Computed properties of AgNi2Sn (Pmm2)

AgNi2Sn was built from AgCu2Sn (Pmm2; itself made from Cu3Sn by substitution) by replacing Cu by Ni.

VASP relaxed the cell in PBEsol, with PBE PAW potentials (Ni, Ag, Sn_d), a 500 eV cutoff, Gaussian smearing of 0.1 eV. A copy was also relaxed with the machine-learned potential MACE-MPA-0.

Computing times, on virtual CPUs of a shared server
Method | k-points | One run
PBEsol (VASP) | 8×6×7 | 2.5 min on 2 CPUs
MACE-MPA-0 | n/a | under 1 s on 1 CPU
One run is the wall time to compute the 8-atom cell from scratch, at fixed geometry with those k-points, plus any analysis of its bands, orbitals and charges, which differs between methods.

The density of states is a broadened average over interpolated bands, and can be 20% or more from the value at the Fermi level itself. The properties listed below are for a state with no moment on Ni.

Orthorhombic, Pmm2 (No. 25), with a = 4.346 Å, b = 5.396 Å, c = 4.871 Å
Ni 1c (1/2, 0, 0.341), 2h (1/2, 0.249, 0.831), 1b (0, 1/2, 0.672)
Ag 2g (0, 0.251, 0.149)
Sn 1d (1/2, 1/2, 0.368), 1a (0, 0, 0.659)

Property | Method and value
Formation energy (eV/atom) | PBEsol gives −0.027, MACE-MPA-0 gives 0.012
Volume per atom (Å³) | PBEsol gives 14.28, MACE-MPA-0 gives 14.97
Bulk modulus (GPa) | MACE-MPA-0 gives 118
Density of states within 0.4 eV of E_F (states/eV per atom) | PBEsol gives 0.65

It has no band gap in PBEsol, and the states at the Fermi level are mainly Ni d.

At 0 K, MACE-MPA-0 finds it unstable, with imaginary vibration in a supercell of 64 atoms (down to 27i cm⁻¹).